Relaxed structures: SnSe

Shear strain was applied to SnSe between [001] and [100]. The strain is the decrease of the right angle between them, in hundredths of a radian. Only the atoms relaxed in the strained cells.

SnSe (Pnma), +1.2% shear strain between [001] and [100], relaxed in rVV10:
{"group": "P2_1/m", "cell": {"a": 4.548, "b": 4.257, "c": 11.916, "beta": 90.69}, "sites": [["Se", "2e", 0.0276, 0.25, 0.6435], ["Se", "2e", 0.4687, 0.25, 0.1443], ["Sn", "2e", 0.1179, 0.25, 0.8774], ["Sn", "2e", 0.3866, 0.25, 0.378]]}

SnSe (Pnma), +2.4% shear strain between [001] and [100], relaxed in rVV10:
{"group": "P2_1/m", "cell": {"a": 4.548, "b": 4.257, "c": 11.916, "beta": 91.38}, "sites": [["Se", "2e", 0.0261, 0.25, 0.6431], ["Se", "2e", 0.4665, 0.25, 0.1445], ["Sn", "2e", 0.1203, 0.25, 0.8771], ["Sn", "2e", 0.3887, 0.25, 0.3782]]}

SnSe (Pnma), +3.6% shear strain between [001] and [100], relaxed in rVV10:
{"group": "P2_1/m", "cell": {"a": 4.549, "b": 4.257, "c": 11.917, "beta": 92.06}, "sites": [["Se", "2e", 0.0248, 0.25, 0.6427], ["Se", "2e", 0.464, 0.25, 0.1447], ["Sn", "2e", 0.1228, 0.25, 0.8766], ["Sn", "2e", 0.3908, 0.25, 0.3783]]}
